Computed properties of Cu2MnZrS4 (Fmm2)

The starting structure is a calculated one from the Alexandria database (agm004872876).

Method
PBEsol: plane-wave DFT (our DFT code), gave the structure
HSE06: hybrid DFT (our DFT code), relaxed for itself
PBEsol+U: plane-wave DFT (VASP; U = 4.5 eV on Mn d, U = 7 eV on Cu d), at the PBEsol geometry

Computing times, on virtual CPUs of a shared AMD EPYC server
Method | k-points | One run
PBEsol (our DFT code) | 4×4×3 | 82 s on 1 CPU
PBEsol+U (VASP) | 4×4×3 | not given
r2SCAN (our DFT code) | 4×4×3 | 53 s on 2 CPUs
mBEEF (VASP) | 4×4×3 | not given
HSE06 (our DFT code) | 3×3×2 | 1.9 min on 2 CPUs
HISS (our DFT code) | 3×3×2 | 2 min on 2 CPUs
PBEsol+DMFT (w2dynamics) | 8×8×8 | not given
One run is the wall time to compute the 16-atom cell from scratch, at fixed geometry with those k-points, plus any analysis of its bands, orbitals and charges, which differs between methods. Semilocal runs correct the energies, forces and stresses of HSE06 (our DFT code) and HISS (our DFT code) for a coarse k-mesh, and a single run's time leaves them out. DMFT's k-points and times are for primitive cells, which can have fewer atoms, and one run covers its bands and all the iterations of its loop.

The relaxed crystal lies within 0.1 Å of the higher symmetry I-42m. In a test of crystals so near a higher symmetry, about one in twenty had stopped over 1 meV per atom short of its minimum. The formation energy's elemental references include antiferromagnetic fcc Mn and the S8 molecule. The HSE06 k-mesh is coarse, which can put its gap about 0.1 eV off. Bulk Cu2MnZrS4 was computed with one antiparallel order, which can lower its symmetry. At its relaxed geometry under PBEsol, the parallel order ends about 25 meV per magnetic atom higher, and no other order was tried.

Properties
Property | PBEsol | HSE06 | PBEsol+U
Band gap (eV) | 0.86 | 2.44 | 1.71
Formation energy (eV/atom) | −0.748 | −1.024 | n/a
Volume per atom (Å³) | 19.41 | 20.89 | n/a
Bulk modulus (GPa) | 79 | n/a | n/a
Harmonic-mean electron mass (m_e) | 0.885 | 0.648 | 0.629

In PBEsol the gap is indirect; the valence edge is mainly S p, Mn d and Cu d; the conduction edge is mainly Mn d and Zr d. Dynamical mean-field theory (PBEsol+DMFT in w2dynamics; U = 6 eV and J = 0.76 eV on Mn d; a static U of 3 eV on S p) describes the paramagnet at 600 K. Such results depend on U and J, and a gap is typically 0.6 eV off. The paramagnet is an insulator, whose states are 9% Mn d just below the gap and 4% just above. It has a gap of about 1.5 eV and unscreened d moments of up to 4.6 μB.

Stability
At 0 K, PBEsol finds no imaginary vibration at the zone centre, though the machine-learned potential SevenNet-0+D3(BJ) finds it unstable, with imaginary vibration at the zone centre (down to 32i cm⁻¹).

Structure
{"space_group": "Fmm2 (No. 42)", "abc_angstrom": [7.63, 7.645, 10.646], "angles": [90, 90, 90], "sites": [["S", "8d", 0.2428, 0, 0.1337], ["S", "8c", 0, 0.2575, 0.3665], ["Mn", "4a", 0, 0, 0.0001], ["Cu", "8b", 0.25, 0.25, 0.2499], ["Zr", "4a", 0, 0, 0.4996]]}